Monoclinic MgLa2ZrO6 from first principles

MgLa2ZrO6 was modelled from MgLa2TiO6 (C2/m) by replacing Ti by Zr.

r2SCAN: meta-GGA DFT (our DFT code), gave the structure
HSE06: hybrid DFT (VASP), at the r2SCAN geometry
PBEsol: plane-wave DFT (our DFT code), relaxed for itself
MACE-MPA-0: machine-learned potential, relaxed for itself

Computing times, on virtual CPUs of a shared AMD EPYC server
Method | k-points | One run
r2SCAN (our DFT code) | 6×6×6 | 72 s on 1 CPU
PBEsol (our DFT code) | 6×6×6 | 40 s on 1 CPU
MS1 (VASP) | 6×6×6 | not given
HSE06 (VASP) | 3×3×3 | not given
DD-RSH-CAM (our DFT code) | 3×3×3 | 48 s on 1 CPU
HSE06+BSE (VASP) | 5×5×5 | not given
MACE-MPA-0 | n/a | under 1 s on 1 CPU
One run is the wall time to compute the 10-atom cell from scratch, at fixed geometry with those k-points, plus any analysis of its bands, orbitals and charges, which differs between methods. One run of DD-RSH-CAM (our DFT code) leaves out the run for its permittivity. The time of a method with +BSE in its name includes its semilocal bands and screening, but not the run whose gap it borrows.

data_MgLa2ZrO6
_symmetry_space_group_name_H-M 'C2/m'
_symmetry_Int_Tables_number 12
_cell_length_a 9.896
_cell_length_b 5.686
_cell_length_c 5.721
_cell_angle_alpha 90
_cell_angle_beta 124.72
_cell_angle_gamma 90
loop_
_atom_site_label
_atom_site_fract_x
_atom_site_fract_y
_atom_site_fract_z
O1 0.2524 0 0.358
O2 0.4409 0.2506 0.1898
Mg1 0 0 0
Zr1 0 0.5 0.5
La1 0.7478 0 0.2312

La has 5 O at 2.35 to 2.50 Å; Mg has 6 O at 2.06 to 2.15 Å; Zr has 6 O at 2.08 to 2.10 Å.

Band gap (eV): r2SCAN gives 4.75, HSE06 gives 5.75, PBEsol gives 4.20
Formation energy (eV/atom): r2SCAN gives −3.590, PBEsol gives −3.364, MACE-MPA-0 gives −3.431
Volume per atom (Å³): r2SCAN gives 13.23, PBEsol gives 13.03, MACE-MPA-0 gives 13.64
Mean static permittivity: r2SCAN gives 35.2, PBEsol gives 42.0
Bulk modulus (GPa): PBEsol gives 142, MACE-MPA-0 gives 127
Harmonic-mean electron mass (m_e): PBEsol gives 2.193
Mean electronic permittivity: r2SCAN gives 4.43, PBEsol gives 4.84

In r2SCAN the gap is nearly direct; the valence edge is mainly O p.

At 0 K, r2SCAN finds no imaginary vibration at the zone centre, though MACE-MPA-0 finds it unstable, with imaginary vibration in a supercell of 80 atoms (down to 91i cm⁻¹).